Crystal record: Ba2Cd4P2SbAs (I4mm)

This crystal was modelled from BaCa2PSb (P4mm) by replacing 50% of the Sb by As in an ordered pattern, then replacing Ca by Cd.

How was it computed?
We optimised the atoms and lattice with plane-wave r2SCAN in our DFT code, keeping the symmetry. We then ran the hybrid HSE06 (VASP) on the result. For comparison we relaxed it with PBEsol (our DFT code).

Computing times, on virtual CPUs of a shared AMD EPYC server
Method | k-points | One run
r2SCAN (our DFT code) | 5×5×5 | 2.1 min on 1 CPU
r2SCAN (VASP) | 5×5×5 | not given
PBEsol (our DFT code) | 5×5×5 | 69 s on 1 CPU
GLLB-SC (GPAW) | 5×5×5 | not given
LAK (VASP) | 5×5×5 | not given
mTASK (VASP) | 5×5×5 | not given
HSE06 (VASP) | 3×3×3 | not given
DD-PBE0 (VASP) | 3×3×3 | not given
One run is the wall time to compute the 10-atom cell from scratch, at fixed geometry with those k-points, plus any analysis of its bands, orbitals and charges, which differs between methods. One run of DD-PBE0 (VASP) leaves out the run for its permittivity.

A machine-learned potential finds that this structure, once disturbed, distorts and gains at least 45 meV per atom. Spin-orbit coupling is left out of the properties listed below, though the crystal holds Sb. The formation energy's elemental references include orthorhombic P.

Where are the atoms?
data_Ba2Cd4P2SbAs
_symmetry_space_group_name_H-M 'I4mm'
_symmetry_Int_Tables_number 107
_cell_length_a 6.489
_cell_length_b 6.489
_cell_length_c 14.877
_cell_angle_alpha 90
_cell_angle_beta 90
_cell_angle_gamma 90
loop_
_atom_site_label
_atom_site_fract_x
_atom_site_fract_y
_atom_site_fract_z
P1 0 0.5 0.2928
Cd1 0.2448 0.2448 0.2084
As1 0 0 0.0834
Sb1 0 0 0.5789
Ba1 0 0.5 0.0032

What does the calculation predict?
Property | Method and value
Band gap (eV) | r2SCAN gives 0.46, HSE06 gives 0.74, PBEsol gives 0.05
Formation energy (eV/atom) | r2SCAN gives −0.619, PBEsol gives −0.474
Volume per atom (Å³) | r2SCAN gives 31.32, PBEsol gives 30.04
Harmonic-mean electron mass (m_e) | r2SCAN gives 0.200
Harmonic-mean hole mass (m_e) | r2SCAN gives 0.34
Highest TO phonon at Γ (cm⁻¹) | PBEsol gives 277

In r2SCAN the gap is indirect; the valence edge is mainly As p, Sb p and P p; the conduction edge is mainly Cd s.

What is known of its stability?
At 0 K, PBEsol finds almost no stiffness against one strain.